Relaxed structures from a DFT study of Au on W's site in WSe2 (P63/mmc)

They can include metastable forms and reference structures, such as a clean host or a free molecule. Learned potentials proposed many of the starting structures, and made any amorphous part.

A periodic cell (AuSe76W37, charge -1), relaxed in r2SCAN+rVV10:
114
Lattice="-11.5501 -8.5737 0 -13.2001 5.7158 0 -6.6001 0 -13.1509" pbc="T T T"
Se -26.336 -1.932 -11.565
Se -9.971 -1.947 -11.557
Se -11.605 0.929 -11.561
Se -16.439 3.785 -11.559
Se -16.342 -7.656 -11.532
Se -24.714 -4.758 -11.524
Se -21.408 -4.748 -11.504
Se -14.887 -4.749 -11.506
Se -18.146 -4.624 -11.507
Se -23.082 -1.892 -11.528
Se -13.226 -1.91 -11.529
Se -19.805 -1.826 -11.535
Se -16.497 -1.826 -11.544
Se -24.77 0.943 -11.527
Se -8.411 0.901 -11.53
Se -21.462 0.98 -11.532
Se -18.153 0.992 -11.532
Se -14.846 0.972 -11.533
Se -19.803 3.82 -11.515
Au -18.157 -7.365 -9.871
W -14.705 -6.677 -9.867
W -26.37 -3.814 -9.864
W -23.07 -3.793 -9.861
W -13.219 -3.81 -9.863
W -19.786 -3.696 -9.858
W -16.511 -3.686 -9.861
W -8.365 -1.053 -9.866
W -24.744 -0.967 -9.862
W -11.581 -0.96 -9.864
W -21.453 -0.904 -9.862
W -18.145 -0.894 -9.862
W -14.854 -0.916 -9.863
W -23.13 1.906 -9.863
W -19.809 1.925 -9.864
W -16.484 1.924 -9.864
W -13.196 1.903 -9.863
W -10.038 1.9 -9.86
W -18.045 4.671 -9.865
Se -16.355 -7.654 -8.211
Se -14.886 -4.752 -8.222
Se -11.57 -4.771 -8.199
Se -21.41 -4.748 -8.215
Se -18.144 -4.616 -8.206
Se -26.341 -1.931 -8.163
Se -23.083 -1.891 -8.195
Se -13.226 -1.91 -8.197
Se -9.968 -1.943 -8.171
Se -19.805 -1.822 -8.187
Se -16.496 -1.824 -8.181
Se -11.607 0.928 -8.165
Se -8.41 0.908 -8.2
Se -21.462 0.982 -8.193
Se -18.153 0.994 -8.195
Se -14.847 0.972 -8.194
Se -19.804 3.822 -8.215
Se -16.44 3.785 -8.17
Se -13.166 3.815 -8.201
Se -18.149 -6.666 -4.962
Se -14.846 -6.667 -4.951
Se -23.1 -3.807 -4.95
Se -19.799 -3.807 -4.961
Se -16.497 -3.808 -4.96
Se -18.15 -0.952 -4.955
Se -14.847 -0.952 -4.951
Se -8.252 -0.955 -4.955
Se -4.949 -0.953 -4.955
Se -19.803 1.904 -4.953
Se -16.5 1.905 -4.951
Se -13.2 1.908 -4.95
Se -9.902 1.907 -4.955
Se -11.549 -6.665 -4.944
Se -13.198 -3.81 -4.95
Se -9.903 -3.812 -4.947
Se -21.453 -0.951 -4.948
Se -11.551 -0.954 -4.949
Se -14.848 4.765 -4.949
W -13.199 -7.62 -3.282
W -21.448 -4.761 -3.29
W -18.149 -4.76 -3.296
W -14.849 -4.759 -3.287
W -11.551 -4.76 -3.278
W -8.252 -4.761 -3.284
W -23.1 -1.904 -3.281
W -19.8 -1.906 -3.289
W -16.5 -1.906 -3.29
W -13.2 -1.907 -3.284
W -9.9 -1.906 -3.285
W -6.6 -1.905 -3.29
W -18.152 0.953 -3.289
W -14.85 0.953 -3.287
W -11.55 0.953 -3.287
W -8.249 0.953 -3.294
W -4.951 0.954 -3.292
W -16.5 3.811 -3.288
W -13.199 3.811 -3.285
Se -14.853 -6.667 -1.624
Se -11.55 -6.667 -1.612
Se -23.097 -3.812 -1.62
Se -19.796 -3.811 -1.626
Se -16.501 -3.81 -1.624
Se -13.201 -3.809 -1.613
Se -9.9 -3.808 -1.613
Se -6.6 -3.809 -1.622
Se -21.447 -0.952 -1.62
Se -18.149 -0.952 -1.626
Se -14.852 -0.952 -1.623
Se -11.549 -0.952 -1.62
Se -4.951 -0.951 -1.626
Se -8.248 -0.949 -1.626
Se -16.502 1.905 -1.624
Se -13.199 1.905 -1.62
Se -9.897 1.905 -1.627
Se -6.6 1.909 -1.631
Se -14.851 4.762 -1.62

A periodic cell (AuSe76W37, charge +1), relaxed in r2SCAN+rVV10:
114
Lattice="-11.5501 -8.5737 0 -13.2001 5.7158 0 -6.6001 0 -13.1509" pbc="T T T"
Se -29.45 -2.018 -11.656
Se -9.965 -1.974 -11.582
Se -26.33 -1.931 -11.564
Se -11.588 0.929 -11.571
Se -8.466 0.854 -11.646
Se -16.414 3.737 -11.585
Se -19.79 3.796 -11.56
Se -24.707 -4.764 -11.528
Se -21.418 -4.728 -11.501
Se -14.867 -4.742 -11.496
Se -23.077 -1.895 -11.524
Se -19.783 -1.903 -11.496
Se -16.499 -1.908 -11.499
Se -13.214 -1.916 -11.529
Se -24.759 0.943 -11.527
Se -21.444 0.947 -11.542
Se -18.14 0.938 -11.533
Se -14.837 0.94 -11.532
Se -18.144 -4.834 -11.342
Au -18.128 -7.276 -10.076
W -14.702 -6.648 -9.878
W -26.379 -3.831 -9.878
W -24.735 -0.961 -9.859
W -11.551 -0.966 -9.876
W -8.355 -1.016 -9.929
W -21.443 -0.926 -9.854
W -14.839 -0.942 -9.854
W -23.099 1.894 -9.872
W -19.793 1.904 -9.885
W -16.486 1.897 -9.87
W -13.185 1.896 -9.867
W -10.03 1.944 -9.877
W -18.022 4.695 -9.93
W -23.076 -3.792 -9.848
W -19.808 -3.756 -9.773
W -16.488 -3.756 -9.772
W -13.198 -3.808 -9.849
W -18.137 -0.933 -9.836
Se -16.408 -7.629 -8.306
Se -8.31 0.962 -8.316
Se -19.791 3.848 -8.274
Se -21.463 -4.759 -8.165
Se -14.823 -4.771 -8.171
Se -11.539 -4.767 -8.195
Se -26.347 -1.94 -8.182
Se -23.085 -1.886 -8.184
Se -13.193 -1.902 -8.192
Se -9.919 -1.927 -8.196
Se -19.809 -1.832 -8.156
Se -16.472 -1.836 -8.151
Se -11.578 0.924 -8.181
Se -21.437 0.979 -8.198
Se -18.15 0.984 -8.194
Se -14.837 0.962 -8.195
Se -16.46 3.787 -8.193
Se -13.183 3.806 -8.203
Se -18.144 -4.611 -8.092
Se -18.15 -6.666 -4.961
Se -14.849 -6.668 -4.955
Se -23.1 -3.808 -4.954
Se -19.8 -3.807 -4.959
Se -16.497 -3.806 -4.958
Se -13.198 -3.809 -4.952
Se -9.903 -3.81 -4.953
Se -21.452 -0.95 -4.953
Se -18.149 -0.952 -4.956
Se -14.847 -0.953 -4.953
Se -11.55 -0.954 -4.953
Se -8.252 -0.951 -4.959
Se -4.95 -0.95 -4.961
Se -19.802 1.908 -4.958
Se -16.5 1.905 -4.956
Se -13.2 1.905 -4.955
Se -9.899 1.903 -4.958
Se -14.85 4.764 -4.954
Se -11.55 -6.667 -4.95
W -13.199 -7.621 -3.289
W -21.447 -4.763 -3.295
W -18.148 -4.76 -3.298
W -14.849 -4.759 -3.292
W -11.55 -4.763 -3.287
W -8.252 -4.759 -3.292
W -23.1 -1.904 -3.287
W -19.799 -1.904 -3.293
W -16.499 -1.904 -3.291
W -13.199 -1.906 -3.288
W -9.9 -1.905 -3.291
W -6.601 -1.903 -3.296
W -18.152 0.955 -3.294
W -14.849 0.953 -3.292
W -11.55 0.952 -3.292
W -8.248 0.953 -3.295
W -4.952 0.954 -3.295
W -16.502 3.811 -3.295
W -13.2 3.809 -3.293
Se -14.854 -6.665 -1.633
Se -11.55 -6.668 -1.62
Se -23.097 -3.815 -1.63
Se -19.798 -3.81 -1.632
Se -16.5 -3.809 -1.629
Se -13.199 -3.81 -1.622
Se -9.901 -3.809 -1.623
Se -6.601 -3.807 -1.63
Se -18.15 -0.95 -1.63
Se -14.85 -0.952 -1.626
Se -11.549 -0.952 -1.625
Se -8.249 -0.952 -1.63
Se -4.952 -0.952 -1.633
Se -21.446 -0.948 -1.631
Se -16.502 1.905 -1.632
Se -13.199 1.905 -1.628
Se -9.898 1.904 -1.632
Se -6.6 1.909 -1.633
Se -14.852 4.759 -1.63

A periodic cell (AuSe76W37, charge -3), relaxed in r2SCAN+rVV10:
114
Lattice="-11.5501 -8.5737 0 -13.2001 5.7158 0 -6.6001 0 -13.1509" pbc="T T T"
Se -26.287 -1.96 -11.584
Se -9.928 -1.958 -11.564
Se -16.466 -1.864 -11.554
Se -11.565 0.9 -11.589
Se -16.393 3.767 -11.57
Se -16.301 -7.66 -11.524
Se -24.675 -4.788 -11.519
Se -21.373 -4.758 -11.502
Se -14.841 -4.768 -11.502
Se -18.111 -4.698 -11.496
Se -23.036 -1.911 -11.526
Se -19.755 -1.856 -11.545
Se -13.185 -1.929 -11.525
Se -24.727 0.92 -11.528
Se -14.808 0.945 -11.528
Se -8.364 0.914 -11.523
Se -21.42 0.962 -11.531
Se -18.111 0.967 -11.529
Se -19.76 3.805 -11.512
Au -18.109 -7.381 -9.876
W -14.616 -6.696 -9.868
W -26.334 -3.831 -9.865
W -23.028 -3.813 -9.863
W -13.175 -3.833 -9.865
W -19.764 -3.711 -9.86
W -16.454 -3.709 -9.862
W -8.329 -1.083 -9.869
W -24.707 -1 -9.864
W -11.533 -0.966 -9.866
W -21.395 -0.927 -9.864
W -18.103 -0.93 -9.864
W -14.832 -0.946 -9.865
W -23.093 1.895 -9.865
W -19.767 1.908 -9.866
W -16.44 1.913 -9.865
W -13.141 1.857 -9.864
W -10.051 1.888 -9.864
W -17.99 4.636 -9.868
Se -16.313 -7.654 -8.22
Se -21.376 -4.759 -8.221
Se -14.839 -4.77 -8.228
Se -11.526 -4.795 -8.202
Se -18.109 -4.687 -8.217
Se -9.925 -1.956 -8.168
Se -23.037 -1.91 -8.201
Se -19.756 -1.853 -8.181
Se -16.464 -1.862 -8.173
Se -13.184 -1.929 -8.206
Se -14.808 0.945 -8.201
Se -8.358 0.921 -8.221
Se -21.419 0.964 -8.199
Se -18.111 0.969 -8.201
Se -19.76 3.808 -8.223
Se -16.396 3.77 -8.163
Se -13.127 3.786 -8.209
Se -26.291 -1.959 -8.147
Se -11.566 0.899 -8.14
Se -18.149 -6.667 -4.967
Se -14.846 -6.666 -4.955
Se -23.101 -3.806 -4.954
Se -19.799 -3.809 -4.968
Se -16.499 -3.811 -4.967
Se -13.198 -3.81 -4.954
Se -21.453 -0.951 -4.952
Se -18.151 -0.952 -4.959
Se -14.846 -0.954 -4.953
Se -11.551 -0.956 -4.952
Se -8.252 -0.955 -4.959
Se -4.949 -0.953 -4.96
Se -19.803 1.903 -4.957
Se -16.5 1.905 -4.954
Se -13.201 1.907 -4.953
Se -9.901 1.907 -4.959
Se -14.847 4.765 -4.951
Se -11.549 -6.665 -4.948
Se -9.904 -3.812 -4.95
W -13.198 -7.62 -3.284
W -21.448 -4.76 -3.291
W -18.148 -4.76 -3.3
W -14.85 -4.758 -3.289
W -11.551 -4.76 -3.279
W -8.252 -4.761 -3.286
W -23.101 -1.904 -3.282
W -19.8 -1.907 -3.292
W -16.501 -1.909 -3.293
W -13.198 -1.908 -3.283
W -9.9 -1.907 -3.285
W -6.6 -1.906 -3.292
W -18.152 0.953 -3.29
W -14.849 0.953 -3.287
W -11.551 0.952 -3.29
W -8.248 0.953 -3.296
W -4.95 0.953 -3.294
W -16.5 3.812 -3.289
W -13.199 3.81 -3.285
Se -14.853 -6.666 -1.623
Se -11.551 -6.667 -1.611
Se -23.097 -3.811 -1.619
Se -19.796 -3.812 -1.627
Se -16.503 -3.811 -1.624
Se -13.201 -3.811 -1.61
Se -9.902 -3.81 -1.61
Se -6.6 -3.808 -1.62
Se -21.447 -0.953 -1.619
Se -18.149 -0.954 -1.626
Se -14.853 -0.954 -1.623
Se -11.549 -0.952 -1.618
Se -8.247 -0.95 -1.626
Se -4.952 -0.951 -1.626
Se -16.502 1.905 -1.624
Se -13.199 1.903 -1.619
Se -9.897 1.905 -1.629
Se -6.6 1.909 -1.63
Se -14.851 4.763 -1.618

A periodic cell (AuSe76W37, charge -2, atomic moments summing to 0.9 μB), relaxed in r2SCAN+rVV10:
114
Lattice="-11.5501 -8.5737 0 -13.2001 5.7158 0 -6.6001 0 -13.1509" pbc="T T T"
Se -26.35 -1.931 -11.568
Se -9.975 -1.937 -11.563
Se -16.508 -1.829 -11.552
Se -11.601 0.931 -11.57
Se -16.441 3.784 -11.569
Se -16.359 -7.658 -11.538
Se -24.725 -4.759 -11.521
Se -21.423 -4.736 -11.504
Se -18.161 -4.655 -11.484
Se -14.9 -4.746 -11.499
Se -23.091 -1.884 -11.524
Se -13.232 -1.903 -11.526
Se -19.811 -1.826 -11.539
Se -24.78 0.949 -11.523
Se -8.398 0.918 -11.534
Se -21.472 0.984 -11.531
Se -18.16 0.989 -11.53
Se -14.849 0.972 -11.53
Se -19.81 3.817 -11.512
Au -18.155 -7.365 -9.874
W -14.707 -6.673 -9.866
W -26.386 -3.811 -9.864
W -23.081 -3.789 -9.861
W -13.228 -3.803 -9.863
W -19.809 -3.687 -9.858
W -16.519 -3.674 -9.86
W -8.37 -1.066 -9.868
W -24.758 -0.965 -9.862
W -11.58 -0.951 -9.864
W -21.456 -0.9 -9.862
W -18.15 -0.902 -9.862
W -14.869 -0.917 -9.863
W -23.141 1.919 -9.863
W -19.815 1.925 -9.865
W -16.487 1.927 -9.864
W -13.191 1.899 -9.863
W -10.056 1.915 -9.863
W -18.045 4.647 -9.867
Se -16.372 -7.654 -8.205
Se -11.579 -4.766 -8.202
Se -21.426 -4.737 -8.216
Se -14.898 -4.748 -8.227
Se -18.159 -4.643 -8.225
Se -26.354 -1.931 -8.159
Se -23.092 -1.884 -8.199
Se -13.231 -1.903 -8.201
Se -9.972 -1.932 -8.166
Se -19.811 -1.822 -8.182
Se -16.507 -1.827 -8.172
Se -11.602 0.93 -8.157
Se -8.395 0.925 -8.202
Se -21.471 0.986 -8.195
Se -18.16 0.992 -8.197
Se -14.85 0.972 -8.197
Se -19.81 3.82 -8.221
Se -16.443 3.785 -8.161
Se -13.177 3.815 -8.205
Se -18.148 -6.667 -4.963
Se -14.846 -6.667 -4.952
Se -23.1 -3.807 -4.951
Se -19.799 -3.809 -4.963
Se -16.498 -3.81 -4.962
Se -13.198 -3.81 -4.95
Se -18.151 -0.952 -4.956
Se -14.847 -0.952 -4.951
Se -8.251 -0.955 -4.955
Se -4.949 -0.953 -4.956
Se -19.803 1.905 -4.955
Se -16.5 1.905 -4.952
Se -13.2 1.908 -4.951
Se -9.9 1.907 -4.956
Se -11.548 -6.665 -4.945
Se -9.903 -3.812 -4.947
Se -21.452 -0.951 -4.95
Se -11.551 -0.955 -4.949
Se -14.847 4.765 -4.949
W -13.199 -7.621 -3.283
W -21.448 -4.76 -3.289
W -18.149 -4.76 -3.297
W -14.85 -4.759 -3.287
W -11.551 -4.76 -3.278
W -8.251 -4.762 -3.286
W -23.1 -1.904 -3.282
W -19.8 -1.907 -3.29
W -16.5 -1.907 -3.291
W -13.2 -1.908 -3.283
W -9.9 -1.906 -3.285
W -6.6 -1.905 -3.29
W -18.151 0.954 -3.289
W -14.849 0.954 -3.286
W -11.551 0.952 -3.288
W -8.248 0.953 -3.295
W -4.95 0.953 -3.292
W -16.5 3.811 -3.288
W -13.199 3.81 -3.285
Se -14.852 -6.667 -1.624
Se -11.549 -6.667 -1.613
Se -23.097 -3.811 -1.62
Se -19.796 -3.811 -1.627
Se -16.502 -3.809 -1.625
Se -13.2 -3.81 -1.612
Se -9.901 -3.809 -1.613
Se -6.601 -3.809 -1.622
Se -21.447 -0.953 -1.62
Se -18.149 -0.952 -1.627
Se -14.852 -0.953 -1.623
Se -11.549 -0.951 -1.62
Se -4.951 -0.951 -1.626
Se -8.247 -0.95 -1.626
Se -16.501 1.905 -1.624
Se -13.199 1.905 -1.619
Se -9.897 1.905 -1.629
Se -6.6 1.909 -1.631
Se -14.851 4.763 -1.62

A periodic cell (AuSe76W37, atomic moments summing to 0.9 μB), relaxed in r2SCAN+rVV10:
114
Lattice="-11.5501 -8.5737 0 -13.2001 5.7158 0 -6.6001 0 -13.1509" pbc="T T T"
Se -29.433 -2.011 -11.654
Se -9.968 -1.977 -11.577
Se -26.309 -1.944 -11.576
Se -11.603 0.919 -11.574
Se -8.477 0.863 -11.637
Se -16.417 3.734 -11.58
Se -19.794 3.799 -11.559
Se -24.712 -4.78 -11.526
Se -21.423 -4.734 -11.496
Se -14.868 -4.745 -11.49
Se -23.069 -1.908 -11.519
Se -19.78 -1.923 -11.495
Se -16.507 -1.921 -11.504
Se -13.218 -1.926 -11.524
Se -24.753 0.931 -11.525
Se -21.443 0.941 -11.539
Se -18.146 0.931 -11.529
Se -14.848 0.928 -11.531
Se -18.142 -4.845 -11.357
Au -18.13 -7.282 -10.077
W -14.668 -6.67 -9.882
W -26.374 -3.835 -9.877
W -13.191 -3.821 -9.85
W -24.726 -0.975 -9.858
W -14.854 -0.953 -9.853
W -11.559 -0.971 -9.874
W -8.358 -1.011 -9.929
W -21.432 -0.936 -9.853
W -23.099 1.888 -9.87
W -19.798 1.904 -9.884
W -16.49 1.889 -9.869
W -13.2 1.877 -9.865
W -10.055 1.93 -9.871
W -18.024 4.699 -9.932
W -23.083 -3.807 -9.847
W -19.827 -3.774 -9.776
W -16.481 -3.76 -9.777
W -18.139 -0.948 -9.835
Se -16.404 -7.611 -8.324
Se -8.319 0.983 -8.331
Se -19.793 3.853 -8.276
Se -21.471 -4.764 -8.162
Se -14.824 -4.777 -8.18
Se -11.534 -4.778 -8.194
Se -26.331 -1.951 -8.17
Se -23.076 -1.898 -8.186
Se -19.804 -1.856 -8.156
Se -13.199 -1.914 -8.195
Se -9.921 -1.929 -8.198
Se -14.85 0.949 -8.193
Se -11.598 0.913 -8.171
Se -21.435 0.972 -8.198
Se -18.156 0.975 -8.198
Se -16.464 3.786 -8.199
Se -13.19 3.79 -8.202
Se -18.142 -4.635 -8.09
Se -16.482 -1.855 -8.149
Se -18.15 -6.666 -4.962
Se -14.849 -6.668 -4.955
Se -23.101 -3.808 -4.954
Se -19.8 -3.808 -4.961
Se -16.497 -3.808 -4.96
Se -13.197 -3.81 -4.953
Se -9.903 -3.81 -4.954
Se -21.452 -0.951 -4.953
Se -18.149 -0.952 -4.957
Se -14.847 -0.953 -4.953
Se -11.551 -0.954 -4.953
Se -8.253 -0.951 -4.96
Se -4.95 -0.95 -4.962
Se -19.802 1.907 -4.96
Se -16.5 1.905 -4.957
Se -13.2 1.906 -4.955
Se -9.899 1.904 -4.959
Se -14.849 4.764 -4.954
Se -11.549 -6.668 -4.95
W -13.2 -7.621 -3.289
W -21.448 -4.763 -3.295
W -18.148 -4.76 -3.299
W -14.849 -4.759 -3.292
W -11.55 -4.763 -3.286
W -8.251 -4.759 -3.293
W -23.1 -1.904 -3.287
W -19.799 -1.905 -3.294
W -16.499 -1.905 -3.292
W -13.198 -1.907 -3.288
W -9.9 -1.906 -3.291
W -6.601 -1.904 -3.297
W -18.152 0.954 -3.295
W -14.849 0.953 -3.291
W -11.55 0.952 -3.293
W -8.248 0.953 -3.295
W -4.952 0.954 -3.295
W -16.502 3.811 -3.295
W -13.2 3.809 -3.292
Se -14.854 -6.665 -1.632
Se -11.55 -6.668 -1.62
Se -23.098 -3.815 -1.629
Se -19.798 -3.811 -1.632
Se -16.501 -3.809 -1.628
Se -13.199 -3.811 -1.621
Se -9.901 -3.81 -1.623
Se -6.6 -3.807 -1.63
Se -18.149 -0.951 -1.631
Se -14.85 -0.953 -1.626
Se -11.549 -0.953 -1.625
Se -8.249 -0.952 -1.63
Se -4.953 -0.952 -1.633
Se -21.445 -0.948 -1.63
Se -16.502 1.905 -1.631
Se -13.199 1.904 -1.628
Se -9.898 1.904 -1.632
Se -6.601 1.909 -1.633
Se -14.853 4.76 -1.629

A periodic cell (AuSe76W37, charge -1), relaxed in r2SCAN+rVV10:
114
Lattice="-11.5501 -8.5737 0 -13.2001 5.7158 0 -6.6001 0 -13.1509" pbc="T T T"
Se -16.275 -7.655 -11.612
Se -26.332 -1.909 -11.573
Se -9.983 -1.937 -11.565
Se -8.476 0.915 -11.597
Se -11.622 0.952 -11.573
Se -16.441 3.782 -11.566
Se -24.732 -4.745 -11.512
Se -21.436 -4.701 -11.492
Se -14.864 -4.702 -11.5
Se -23.085 -1.873 -11.51
Se -19.794 -1.883 -11.497
Se -16.519 -1.883 -11.511
Se -13.232 -1.883 -11.513
Se -24.762 0.964 -11.512
Se -21.457 0.978 -11.527
Se -18.162 0.97 -11.517
Se -14.866 0.968 -11.52
Se -19.809 3.842 -11.534
Se -18.15 -4.795 -11.384
Au -18.158 -7.266 -10.018
W -14.675 -6.611 -9.875
W -26.395 -3.793 -9.867
W -8.383 -0.988 -9.906
W -24.749 -0.95 -9.85
W -11.574 -0.93 -9.863
W -23.112 1.928 -9.86
W -19.812 1.939 -9.87
W -16.506 1.932 -9.859
W -13.211 1.908 -9.854
W -10.087 1.961 -9.86
W -18.041 4.737 -9.906
W -23.092 -3.774 -9.843
W -13.208 -3.782 -9.848
W -19.84 -3.739 -9.789
W -16.467 -3.727 -9.799
W -21.442 -0.903 -9.846
W -18.152 -0.921 -9.835
W -14.88 -0.917 -9.847
Se -16.412 -7.563 -8.297
Se -8.361 1.01 -8.3
Se -19.811 3.883 -8.258
Se -21.473 -4.723 -8.166
Se -14.834 -4.73 -8.179
Se -11.55 -4.746 -8.193
Se -26.356 -1.913 -8.156
Se -23.091 -1.866 -8.183
Se -13.218 -1.876 -8.193
Se -9.945 -1.899 -8.18
Se -19.81 -1.836 -8.155
Se -11.618 0.949 -8.15
Se -21.45 1 -8.19
Se -18.17 1.001 -8.193
Se -14.868 0.982 -8.187
Se -16.476 3.821 -8.184
Se -13.203 3.828 -8.198
Se -18.147 -4.626 -8.103
Se -16.501 -1.841 -8.149
Se -18.15 -6.667 -4.958
Se -19.8 -3.81 -4.958
Se -16.498 -3.81 -4.957
Se -18.15 -0.953 -4.953
Se -8.253 -0.953 -4.953
Se -4.95 -0.95 -4.955
Se -19.802 1.906 -4.952
Se -16.5 1.904 -4.95
Se -9.9 1.904 -4.953
Se -14.849 -6.667 -4.949
Se -11.549 -6.667 -4.943
Se -23.101 -3.808 -4.948
Se -13.197 -3.81 -4.947
Se -9.903 -3.811 -4.946
Se -21.452 -0.952 -4.947
Se -14.847 -0.954 -4.947
Se -11.551 -0.956 -4.946
Se -13.201 1.906 -4.948
Se -14.849 4.764 -4.947
W -13.2 -7.621 -3.283
W -21.448 -4.762 -3.289
W -18.148 -4.761 -3.295
W -14.85 -4.759 -3.285
W -11.55 -4.763 -3.278
W -8.251 -4.761 -3.285
W -23.1 -1.905 -3.281
W -19.799 -1.906 -3.289
W -16.499 -1.907 -3.288
W -13.199 -1.908 -3.28
W -9.9 -1.906 -3.282
W -6.601 -1.904 -3.29
W -18.151 0.954 -3.288
W -14.849 0.952 -3.285
W -11.551 0.951 -3.286
W -8.248 0.952 -3.29
W -4.952 0.954 -3.289
W -16.501 3.811 -3.288
W -13.2 3.81 -3.284
Se -14.854 -6.666 -1.625
Se -11.55 -6.669 -1.613
Se -23.097 -3.813 -1.621
Se -19.797 -3.811 -1.627
Se -16.502 -3.81 -1.622
Se -13.199 -3.812 -1.612
Se -9.901 -3.811 -1.613
Se -6.6 -3.808 -1.622
Se -21.446 -0.951 -1.622
Se -18.148 -0.952 -1.626
Se -14.851 -0.954 -1.621
Se -11.549 -0.953 -1.617
Se -8.248 -0.952 -1.623
Se -4.952 -0.952 -1.626
Se -16.501 1.905 -1.624
Se -13.199 1.905 -1.62
Se -9.898 1.904 -1.627
Se -6.601 1.909 -1.628
Se -14.852 4.761 -1.621

A periodic cell (AuSe36W17, charge -1), relaxed in r2SCAN+rVV10:
54
Lattice="9.9001 0 0 4.95 8.5737 0 0 0 13.1509" pbc="T T T"
Se 8.036 0.826 1.45
Se 4.822 0.876 1.529
Se 8.222 6.657 1.479
Se 6.557 3.773 1.603
Se 4.906 6.618 1.589
Se 11.429 6.595 1.55
Se 1.588 0.832 1.729
Se 3.202 3.745 1.673
Se 9.768 3.849 1.685
W 6.435 1.811 3.178
W 13.08 7.528 3.173
W 3.347 1.794 3.328
W 4.902 4.723 3.257
W 11.484 4.836 3.326
W 8.1 4.919 3.273
W 6.65 7.401 3.276
W 9.811 7.583 3.262
Au 10.358 2.178 3.502
Se 8.31 0.988 4.644
Se 6.563 3.731 4.884
Se 3.258 3.778 4.936
Se 4.859 6.654 4.888
Se 4.979 0.893 4.983
Se 11.524 6.729 4.952
Se 1.798 0.742 5.086
Se 9.804 4.045 5.064
Se 8.235 6.666 5.051
Se 3.292 1.898 8.186
Se 6.593 1.898 8.189
Se 9.888 1.899 8.183
Se 4.938 4.757 8.184
Se 8.234 4.757 8.197
Se 11.543 4.761 8.187
Se 6.585 7.611 8.198
Se 9.889 7.618 8.195
Se 13.191 7.622 8.188
W 1.643 0.954 9.85
W 3.295 3.807 9.85
W 9.895 3.808 9.85
W 4.944 0.955 9.854
W 8.246 0.953 9.858
W 6.588 3.808 9.853
W 4.939 6.662 9.853
W 8.243 6.666 9.858
W 11.548 6.668 9.852
Se 3.286 1.9 11.517
Se 6.592 1.901 11.522
Se 9.892 1.902 11.519
Se 4.935 4.754 11.519
Se 8.239 4.751 11.516
Se 11.541 4.755 11.514
Se 6.585 7.619 11.516
Se 9.894 7.616 11.511
Se 13.191 7.616 11.52

A periodic cell (AuSe76W37, charge -1), relaxed in r2SCAN+rVV10:
114
Lattice="-11.5501 -8.5737 0 -13.2001 5.7158 0 -6.6001 0 -13.1509" pbc="T T T"
Se -8.388 0.858 -11.657
Se -21.515 -4.769 -11.581
Se -9.976 -1.966 -11.581
Se -19.843 -1.86 -11.579
Se -21.515 0.933 -11.553
Se -14.892 0.917 -11.552
Se -11.633 0.905 -11.593
Se -19.83 3.756 -11.56
Se -16.501 3.763 -11.569
Se -24.799 -4.797 -11.543
Se -14.947 -4.819 -11.459
Se -26.426 -1.951 -11.54
Se -13.262 -1.961 -11.539
Se -23.144 -1.917 -11.543
Se -16.548 -1.906 -11.547
Se -24.826 0.917 -11.538
Se -18.185 0.936 -11.529
Se -16.568 -7.728 -11.392
Se -18.281 -4.751 -11.387
W -10.002 1.889 -9.965
W -26.437 -3.848 -9.864
W -23.14 -3.841 -9.896
W -13.253 -3.847 -9.855
W -19.969 -3.69 -9.873
W -24.793 -0.981 -9.869
W -21.482 -0.959 -9.887
W -18.19 -0.967 -9.865
W -14.896 -0.974 -9.875
W -11.6 -0.986 -9.904
W -8.31 -1.044 -9.949
W -23.175 1.875 -9.886
W -19.863 1.881 -9.886
W -16.513 1.887 -9.876
W -13.24 1.853 -9.891
W -14.791 -6.772 -9.805
W -16.556 -3.7 -9.807
W -18.139 4.557 -9.844
Au -17.667 -6.382 -9.635
Se -8.201 0.975 -8.402
Se -21.514 -4.823 -8.249
Se -14.896 -4.787 -8.181
Se -11.593 -4.789 -8.202
Se -26.351 -1.97 -8.158
Se -23.126 -1.938 -8.222
Se -19.857 -1.859 -8.164
Se -13.231 -1.925 -8.217
Se -9.943 -1.923 -8.238
Se -16.522 -1.831 -8.159
Se -21.512 0.936 -8.221
Se -14.869 0.926 -8.212
Se -11.568 0.919 -8.24
Se -18.197 0.951 -8.222
Se -16.483 3.732 -8.152
Se -19.889 3.769 -8.226
Se -13.218 3.763 -8.225
Se -16.344 -7.832 -8.082
Se -18.249 -4.526 -8.091
Se -18.146 -6.667 -4.966
Se -14.843 -6.668 -4.953
Se -11.549 -6.669 -4.951
Se -23.1 -3.808 -4.957
Se -19.804 -3.808 -4.955
Se -16.495 -3.806 -4.955
Se -13.197 -3.811 -4.954
Se -9.898 -3.811 -4.957
Se -14.847 -0.951 -4.956
Se -11.548 -0.952 -4.962
Se -4.949 -0.955 -4.954
Se -21.452 -0.95 -4.954
Se -18.15 -0.95 -4.954
Se -8.249 -0.949 -4.966
Se -19.801 1.905 -4.957
Se -16.5 1.906 -4.955
Se -13.198 1.908 -4.96
Se -9.896 1.907 -4.967
Se -14.848 4.765 -4.953
W -13.198 -7.621 -3.284
W -21.45 -4.763 -3.293
W -18.149 -4.761 -3.298
W -14.847 -4.762 -3.29
W -11.546 -4.762 -3.291
W -8.249 -4.762 -3.29
W -23.098 -1.903 -3.29
W -19.801 -1.902 -3.291
W -16.498 -1.902 -3.292
W -13.196 -1.903 -3.293
W -9.896 -1.903 -3.297
W -6.602 -1.904 -3.295
W -18.15 0.955 -3.291
W -14.846 0.955 -3.295
W -11.545 0.955 -3.3
W -8.247 0.955 -3.302
W -4.946 0.956 -3.295
W -16.496 3.811 -3.291
W -13.198 3.811 -3.293
Se -14.85 -6.668 -1.623
Se -11.548 -6.668 -1.623
Se -23.099 -3.81 -1.627
Se -19.799 -3.811 -1.632
Se -16.501 -3.81 -1.631
Se -13.196 -3.809 -1.626
Se -9.899 -3.807 -1.627
Se -6.601 -3.808 -1.628
Se -21.45 -0.952 -1.623
Se -18.15 -0.951 -1.628
Se -14.848 -0.95 -1.631
Se -4.95 -0.951 -1.631
Se -11.545 -0.948 -1.634
Se -8.249 -0.948 -1.634
Se -16.497 1.905 -1.63
Se -13.196 1.904 -1.631
Se -9.897 1.904 -1.635
Se -6.6 1.908 -1.636
Se -14.847 4.762 -1.622
